Crystal record: Mo6As5P (P-62m)

This crystal was derived from MoP (P-6m2) by replacing 83.3% of the P by As in an ordered pattern.

We optimised the atoms and lattice with plane-wave r2SCAN in our DFT code, keeping the symmetry. For comparison we relaxed it with PBEsol (our DFT code) and the machine-learned potential PET-OMat-S.

Computing times, on virtual CPUs of a shared AMD EPYC server
Method | k-points | One run
r2SCAN (our DFT code) | 7×7×5 | 97 s on 1 CPU
PBEsol (our DFT code) | 7×7×5 | 39 s on 1 CPU
SCAN+rVV10 (VASP) | 7×7×5 | not given
PET-OMat-S | n/a | under 1 s on 1 CPU
One run is the wall time to compute the 12-atom cell from scratch, at fixed geometry with those k-points, plus any analysis of its bands, orbitals and charges, which differs between methods.

The formation energy's elemental references include orthorhombic P. The density of states is a broadened average over interpolated bands, and can be 20% or more from the value at the Fermi level itself.

The crystal is hexagonal (P-62m). Its primitive cell in fractional coordinates:
a, b, c = 5.77, 5.77, 6.598 Å; α, β, γ = 90°, 90°, 120°
As 0.6667 0.6667 0.75
As 0.6667 0.6667 0.25
As 0 0.3333 0.75
As 0 0.3333 0.25
As 0.3333 0 0.75
P 0.3333 0 0.25
Mo 0.008 0 0.004
Mo 0.008 0 0.496
Mo 0.3333 0.6747 0.004
Mo 0.3333 0.6747 0.496
Mo 0.6586 0.3253 0.004
Mo 0.6586 0.3253 0.496

Formation energy (eV/atom): r2SCAN gives −0.344, PBEsol gives −0.365, PET-OMat-S gives −0.292
Volume per atom (Å³): r2SCAN gives 15.86, PBEsol gives 15.52, PET-OMat-S gives 15.99
Bulk modulus (GPa): PBEsol gives 207, PET-OMat-S gives 185
Density of states within 0.4 eV of E_F (states/eV per atom): r2SCAN gives 0.44, PBEsol gives 0.45
Shear modulus (GPa): PBEsol gives 119, PET-OMat-S gives 114

It has no band gap in r2SCAN, and the states at the Fermi level are mainly Mo d.

At 0 K, r2SCAN finds no imaginary vibration at the zone centre. Its r2SCAN energy of mixing from MoP and MoAs in the P-6m2 structure is +6 meV/atom.